Monoclinic BaAg2TiF8 from first principles

The starting structure is a calculated one from the Alexandria database (agm004890904).

Method
Structure relaxed by r2SCAN in our DFT code. Also run on that structure: the hybrid HSE06 (our DFT code). Relaxed separately: PBEsol (our DFT code).

Computing times, on virtual CPUs of a shared AMD EPYC server
Method | k-points | One run
r2SCAN (our DFT code) | 6×4×5 | 89 s on 1 CPU
PBEsol (our DFT code) | 6×4×5 | 48 s on 1 CPU
r2SCAN+rVV10 (our DFT code) | 6×4×5 | 46 s on 1 CPU
TASK (VASP) | 6×4×5 | not given
B3PW91 (VASP) | 3×2×3 | not given
HSE06 (our DFT code) | 3×2×3 | 44 s on 1 CPU
One run is the wall time to compute the 12-atom cell from scratch, at fixed geometry with those k-points, plus any analysis of its bands, orbitals and charges, which differs between methods.

Properties
Property | r2SCAN | HSE06 | PBEsol
Band gap (eV) | 2.18 | 3.73 | 1.95
Formation energy (eV/atom) | −2.958 | n/a | −2.670
Volume per atom (Å³) | 15.71 | n/a | 15.70
Mean static permittivity | 10.2 | n/a | n/a
Bulk modulus (GPa) | n/a | n/a | 38
Mean electronic permittivity | 2.75 | n/a | 3.01

In r2SCAN the valence edge is mainly Ag d and F p; the conduction edge is mainly Ti d. Local-orbital PBEsol in the program CP2K has no result, as its relaxation didn't settle in 14 steps.

Stability
At 0 K, r2SCAN finds no imaginary vibration at the zone centre.

Structure
data_BaAg2TiF8
_symmetry_space_group_name_H-M 'P2/m'
_symmetry_Int_Tables_number 10
_cell_length_a 4.524
_cell_length_b 7.608
_cell_length_c 5.509
_cell_angle_alpha 90
_cell_angle_beta 96.07
_cell_angle_gamma 90
loop_
_atom_site_label
_atom_site_fract_x
_atom_site_fract_y
_atom_site_fract_z
F1 0.021 0 0.7538
F2 0.1549 0.5 0.2821
F3 0.6354 0.3182 0.3071
Ti1 0.5 0.5 0.5
Ag1 0 0.2542 0
Ba1 0.5 0 0.5

Ba has 8 F at 2.61 to 2.74 Å; Ti has 6 F at 1.87 to 1.89 Å; Ag has 6 F at 2.37 to 2.53 Å.